Relaxed structures: MgHfAs2

In MgHfAs2, one As atom in 32 (site 1 of 2) was replaced by Se or Bi. All runs used one cell of 64 atoms, in which the atoms and the lattice relaxed.

MgHfAs2 (R3m), relaxed in PBEsol:
{"group": "R3m", "cell": {"a": 3.81, "c": 19.465}, "sites": [["As", "3a", 0, 0, 0.5824], ["As", "3a", 0, 0, 0.7557], ["Hf", "3a", 0, 0, 0.1694], ["Mg", "3a", 0, 0, 0.9999]]}

MgHfAs2 (R3m), relaxed in r2SCAN+D3(BJ):
{"group": "R3m", "cell": {"a": 3.817, "c": 19.513}, "sites": [["As", "3a", 0, 0, 0.5824], ["As", "3a", 0, 0, 0.7557], ["Hf", "3a", 0, 0, 0.1695], ["Mg", "3a", 0, 0, 0.9998]]}

Se substituting for As (site 1 of 2) in MgHfAs2 (R3m), 1 in 32, relaxed in r2SCAN:
{"group": "R3m", "cell": {"a": 15.344, "c": 19.693}, "sites": [["As", "3a", 0, 0, 0.2538], ["As", "9b", 0.0005, 0.5003, 0.0824], ["As", "9b", 0.0019, 0.501, 0.2555], ["As", "9b", 0.0831, 0.1662, 0.9224], ["As", "9b", 0.0834, 0.1668, 0.749], ["As", "9b", 0.1664, 0.0832, 0.4151], ["As", "9b", 0.1669, 0.0835, 0.59], ["As", "18c", 0.0827, 0.4158, 0.9234], ["As", "18c", 0.0854, 0.4184, 0.7489], ["Hf", "3a", 0, 0, 0.6695], ["Hf", "9b", 0.0007, 0.5003, 0.6694], ["Hf", "9b", 0.0833, 0.1666, 0.3363], ["Hf", "9b", 0.1715, 0.0858, 0.9993], ["Hf", "18c", 0.0836, 0.4165, 0.3368], ["Mg", "3a", 0, 0, 0.5003], ["Mg", "9b", 0.0852, 0.1705, 0.1694], ["Mg", "9b", 0.1666, 0.0833, 0.832], ["Mg", "9b", 0.1668, 0.3336, 0.8334], ["Mg", "18c", 0.0841, 0.4163, 0.1665], ["Se", "3a", 0, 0, 0.0786]]}

Se substituting for As (site 1 of 2) in MgHfAs2 (R3m), 1 in 32, relaxed in PBEsol:
{"group": "R3m", "cell": {"a": 15.202, "c": 19.575}, "sites": [["As", "3a", 0, 0, 0.2536], ["As", "9b", 0.0006, 0.5003, 0.0827], ["As", "9b", 0.0024, 0.5012, 0.2549], ["As", "9b", 0.0831, 0.1663, 0.9218], ["As", "9b", 0.0834, 0.1668, 0.7494], ["As", "9b", 0.1663, 0.0831, 0.4153], ["As", "9b", 0.167, 0.0835, 0.5896], ["As", "18c", 0.0827, 0.4158, 0.9229], ["As", "18c", 0.0855, 0.4185, 0.7493], ["Hf", "3a", 0, 0, 0.6695], ["Hf", "9b", 0.0006, 0.5003, 0.6694], ["Hf", "9b", 0.0834, 0.1667, 0.3361], ["Hf", "9b", 0.1709, 0.0854, 0.9994], ["Hf", "18c", 0.0833, 0.4165, 0.3369], ["Mg", "3a", 0, 0, 0.5008], ["Mg", "9b", 0.0847, 0.1694, 0.1692], ["Mg", "9b", 0.1668, 0.3336, 0.8336], ["Mg", "9b", 0.1671, 0.0836, 0.8324], ["Mg", "18c", 0.0842, 0.4162, 0.1666], ["Se", "3a", 0, 0, 0.0787]]}

Se substituting for As (site 1 of 2) in MgHfAs2 (R3m), 1 in 32, relaxed in r2SCAN+D3(BJ):
{"group": "R3m", "cell": {"a": 15.252, "c": 19.562}, "sites": [["As", "3a", 0, 0, 0.2535], ["As", "9b", 0.0005, 0.5003, 0.0828], ["As", "9b", 0.002, 0.501, 0.255], ["As", "9b", 0.0831, 0.1661, 0.922], ["As", "9b", 0.0834, 0.1668, 0.7494], ["As", "9b", 0.1664, 0.0832, 0.4155], ["As", "9b", 0.1669, 0.0835, 0.5896], ["As", "18c", 0.0827, 0.4158, 0.923], ["As", "18c", 0.0854, 0.4183, 0.7493], ["Hf", "3a", 0, 0, 0.6696], ["Hf", "9b", 0.0007, 0.5003, 0.6695], ["Hf", "9b", 0.0833, 0.1667, 0.3363], ["Hf", "9b", 0.1714, 0.0857, 0.9994], ["Hf", "18c", 0.0836, 0.4165, 0.3369], ["Mg", "3a", 0, 0, 0.5004], ["Mg", "9b", 0.085, 0.17, 0.1692], ["Mg", "9b", 0.1667, 0.0833, 0.832], ["Mg", "9b", 0.1668, 0.3336, 0.8334], ["Mg", "18c", 0.0841, 0.4163, 0.1665], ["Se", "3a", 0, 0, 0.0792]]}

Bi substituting for As (site 1 of 2) in MgHfAs2 (R3m), 1 in 32, relaxed in r2SCAN:
{"group": "R3m", "cell": {"a": 15.407, "c": 19.723}, "sites": [["As", "3a", 0, 0, 0.2617], ["As", "9b", 0.003, 0.5015, 0.2553], ["As", "9b", 0.0832, 0.1665, 0.9226], ["As", "9b", 0.0834, 0.1668, 0.7483], ["As", "9b", 0.1662, 0.0831, 0.5893], ["As", "9b", 0.1668, 0.3336, 0.4157], ["As", "9b", 0.1683, 0.0842, 0.4162], ["As", "18c", 0.0003, 0.2502, 0.2565], ["As", "18c", 0.0823, 0.4152, 0.7467], ["Bi", "3a", 0, 0, 0.0933], ["Hf", "3a", 0, 0, 0.6697], ["Hf", "9b", 0.0003, 0.5001, 0.6691], ["Hf", "9b", 0.0826, 0.1651, 0.3376], ["Hf", "9b", 0.1736, 0.0868, 0.999], ["Hf", "18c", 0.0849, 0.417, 0.3359], ["Mg", "3a", 0, 0, 0.4996], ["Mg", "9b", 0.0917, 0.1834, 0.1705], ["Mg", "9b", 0.1661, 0.083, 0.8319], ["Mg", "9b", 0.1677, 0.3354, 0.8326], ["Mg", "18c", 0.0003, 0.2505, 0.4994]]}

Bi substituting for As (site 1 of 2) in MgHfAs2 (R3m), 1 in 32, relaxed in PBEsol:
{"group": "R3m", "cell": {"a": 15.278, "c": 19.561}, "sites": [["As", "3a", 0, 0, 0.2592], ["As", "9b", 0.0002, 0.5001, 0.0826], ["As", "9b", 0.0039, 0.5019, 0.2544], ["As", "9b", 0.0833, 0.1665, 0.9222], ["As", "9b", 0.0833, 0.1667, 0.749], ["As", "9b", 0.1664, 0.0832, 0.5887], ["As", "9b", 0.1677, 0.0838, 0.4162], ["As", "18c", 0.0827, 0.4159, 0.9232], ["As", "18c", 0.0831, 0.4156, 0.7472], ["Bi", "3a", 0, 0, 0.0925], ["Hf", "3a", 0, 0, 0.6695], ["Hf", "9b", 0.0002, 0.5001, 0.6696], ["Hf", "9b", 0.0827, 0.1655, 0.3371], ["Hf", "9b", 0.1744, 0.0872, 0.9984], ["Hf", "18c", 0.0851, 0.4174, 0.3361], ["Mg", "3a", 0, 0, 0.4996], ["Mg", "9b", 0.0918, 0.1837, 0.1711], ["Mg", "9b", 0.1666, 0.0833, 0.8321], ["Mg", "9b", 0.1676, 0.3352, 0.833], ["Mg", "18c", 0.0829, 0.4159, 0.1659]]}

Bi substituting for As (site 1 of 2) in MgHfAs2 (R3m), 1 in 32, relaxed in r2SCAN+D3(BJ):
{"group": "R3m", "cell": {"a": 15.312, "c": 19.602}, "sites": [["As", "3a", 0, 0, 0.2607], ["As", "9b", 0.003, 0.5015, 0.2548], ["As", "9b", 0.0833, 0.1666, 0.9221], ["As", "9b", 0.0834, 0.1668, 0.7487], ["As", "9b", 0.1663, 0.0831, 0.5888], ["As", "9b", 0.1668, 0.3335, 0.416], ["As", "9b", 0.1682, 0.0841, 0.4165], ["As", "18c", 0.0002, 0.2503, 0.2562], ["As", "18c", 0.0825, 0.4152, 0.7471], ["Bi", "3a", 0, 0, 0.0934], ["Hf", "3a", 0, 0, 0.6697], ["Hf", "9b", 0.0003, 0.5001, 0.6693], ["Hf", "9b", 0.0826, 0.1653, 0.3375], ["Hf", "9b", 0.1734, 0.0867, 0.999], ["Hf", "18c", 0.0849, 0.4171, 0.3359], ["Mg", "3a", 0, 0, 0.4996], ["Mg", "9b", 0.0917, 0.1834, 0.1705], ["Mg", "9b", 0.1662, 0.0831, 0.832], ["Mg", "9b", 0.1676, 0.3353, 0.8327], ["Mg", "18c", 0.0002, 0.2505, 0.4994]]}
